Relaxed structures: PdPtSi2

Films of PdPtSi2 with (100) faces were cut to different thicknesses. Each has the bulk's composition, and bare surfaces. Indices refer to the conventional cell of the ordered crystal (Pmn21). The in-plane lattice was held at the bulk's, and all atoms relaxed.

PdPtSi2 (Pmn21), relaxed in PBE (VASP):
{"group": "Pmn2_1", "cell": {"a": 3.58, "b": 5.62, "c": 6.049}, "sites": [["Pd", "2a", 0, 0.7512, 0.8075], ["Pt", "2a", 0, 0.2495, 0.6924], ["Si", "2a", 0, 0.4325, 0.0798], ["Si", "2a", 0, 0.9258, 0.4202]]}

The (100) surface of PdPtSi2 (Pmn21), 3.6 Å film, relaxed in PBE (VASP):
8
Lattice="5.6197 0 0 0 6.049 0 0 0 14.7901" pbc="T T F"
Si 1.405 0 6.106
Si 4.215 3.025 6.106
Pd 0 1.512 7.395
Pt 2.81 1.512 7.395
Pt 0 4.537 7.395
Pd 2.81 4.537 7.395
Si 4.215 0 8.684
Si 1.405 3.024 8.684

The (100) surface of PdPtSi2 (Pmn21), 5.4 Å film, relaxed in PBE (VASP):
12
Lattice="5.6197 0 0 0 6.049 0 0 0 16.5801" pbc="T T F"
Pd 5.573 1.178 6.649
Si 4.614 3.378 6.594
Si 1.815 5.699 6.634
Pt 2.766 1.846 6.694
Si 3.877 0.467 8.29
Si 1.056 2.554 8.29
Pd 2.834 4.227 8.29
Pt 0.017 4.845 8.29
Pd 5.573 1.178 9.931
Pt 2.766 1.846 9.886
Si 1.815 5.699 9.946
Si 4.614 3.378 9.986

The (100) surface of PdPtSi2 (Pmn21), 7.2 Å film, relaxed in PBE (VASP):
16
Lattice="5.6197 0 0 0 6.049 0 0 0 18.3702" pbc="T T F"
Si 4.602 3.396 6.529
Si 1.828 5.679 6.603
Pd 5.561 1.183 6.665
Pt 2.766 1.849 6.707
Pt 0 4.839 8.209
Si 3.833 0.474 8.3
Si 1.055 2.558 8.26
Pd 2.817 4.218 8.358
Pd 5.612 1.194 10.013
Si 4.596 3.498 10.07
Si 1.755 5.582 10.11
Pt 2.81 1.814 10.161
Pd 2.869 4.208 11.705
Pt 0.044 4.873 11.663
Si 3.828 0.372 11.841
Si 0.982 2.654 11.767
